Relaxed structures: InGa2AlO6

In InGa2AlO6, every In atom was replaced by Sc or Lu. Each began in the structure of InGa2AlO6, and the atoms and the lattice relaxed within its symmetry.

ScGa2AlO6 (R-3), relaxed in HSE06 (our DFT code):
{"group": "R-3", "cell": {"a": 5.102, "c": 13.59}, "sites": [["Al", "3b", 0, 0, 0.5], ["Ga", "6c", 0, 0, 0.2972], ["O", "18f", 0.0005, 0.2952, 0.412], ["Sc", "3a", 0, 0, 0]]}

ScGa2AlO6 (R-3), relaxed in r2SCAN (our DFT code):
{"group": "R-3", "cell": {"a": 5.106, "c": 13.59}, "sites": [["Al", "3b", 0, 0, 0.5], ["Ga", "6c", 0, 0, 0.2964], ["O", "18f", 0.0005, 0.2954, 0.4124], ["Sc", "3a", 0, 0, 0]]}

LuGa2AlO6 (R-3), relaxed in PBEsol (our DFT code):
{"group": "R-3", "cell": {"a": 5.211, "c": 13.736}, "sites": [["Al", "3b", 0, 0, 0.5], ["Ga", "6c", 0, 0, 0.2979], ["Lu", "3a", 0, 0, 0], ["O", "18f", 0.0133, 0.7165, 0.4132]]}

LuGa2AlO6 (R-3), relaxed in r2SCAN (our DFT code):
{"group": "R-3", "cell": {"a": 5.209, "c": 13.711}, "sites": [["Al", "3b", 0, 0, 0.5], ["Ga", "6c", 0, 0, 0.2974], ["Lu", "3a", 0, 0, 0], ["O", "18f", 0.015, 0.2975, 0.4132]]}

LuGa2AlO6 (R-3), relaxed in LDA (VASP):
{"group": "R-3", "cell": {"a": 5.173, "c": 13.601}, "sites": [["Al", "3b", 0, 0, 0.5], ["Ga", "6c", 0, 0, 0.2974], ["Lu", "3a", 0, 0, 0], ["O", "18f", 0.0138, 0.2966, 0.4133]]}
